Relaxed structures: ZnTe

Hydrostatic pressure was applied to ZnTe. The atoms and the lattice relaxed at each pressure.

ZnTe (F-43m), at 2 GPa, relaxed in r2SCAN (our DFT code):
{"group": "F-43m", "cell": {"a": 6.039}, "sites": [["Te", "4c", 0.25, 0.25, 0.25], ["Zn", "4a", 0, 0, 0]]}

ZnTe (F-43m), at 2 GPa, relaxed in WC (GPAW):
{"group": "F-43m", "cell": {"a": 5.981}, "sites": [["Te", "4c", 0.25, 0.25, 0.25], ["Zn", "4a", 0, 0, 0]]}

ZnTe (F-43m), at 4 GPa, relaxed in r2SCAN (our DFT code):
{"group": "F-43m", "cell": {"a": 5.975}, "sites": [["Te", "4c", 0.25, 0.25, 0.25], ["Zn", "4a", 0, 0, 0]]}

ZnTe (F-43m), at 4 GPa, relaxed in WC (GPAW):
{"group": "F-43m", "cell": {"a": 5.92}, "sites": [["Te", "4c", 0.25, 0.25, 0.25], ["Zn", "4a", 0, 0, 0]]}

ZnTe (F-43m), at 6 GPa, relaxed in r2SCAN (our DFT code):
{"group": "F-43m", "cell": {"a": 5.92}, "sites": [["Te", "4c", 0.25, 0.25, 0.25], ["Zn", "4a", 0, 0, 0]]}

ZnTe (F-43m), at 6 GPa, relaxed in PBEsol (our DFT code):
{"group": "F-43m", "cell": {"a": 5.876}, "sites": [["Te", "4c", 0.25, 0.25, 0.25], ["Zn", "4a", 0, 0, 0]]}

ZnTe (F-43m), at 6 GPa, relaxed in WC (GPAW):
{"group": "F-43m", "cell": {"a": 5.867}, "sites": [["Te", "4c", 0.25, 0.25, 0.25], ["Zn", "4a", 0, 0, 0]]}
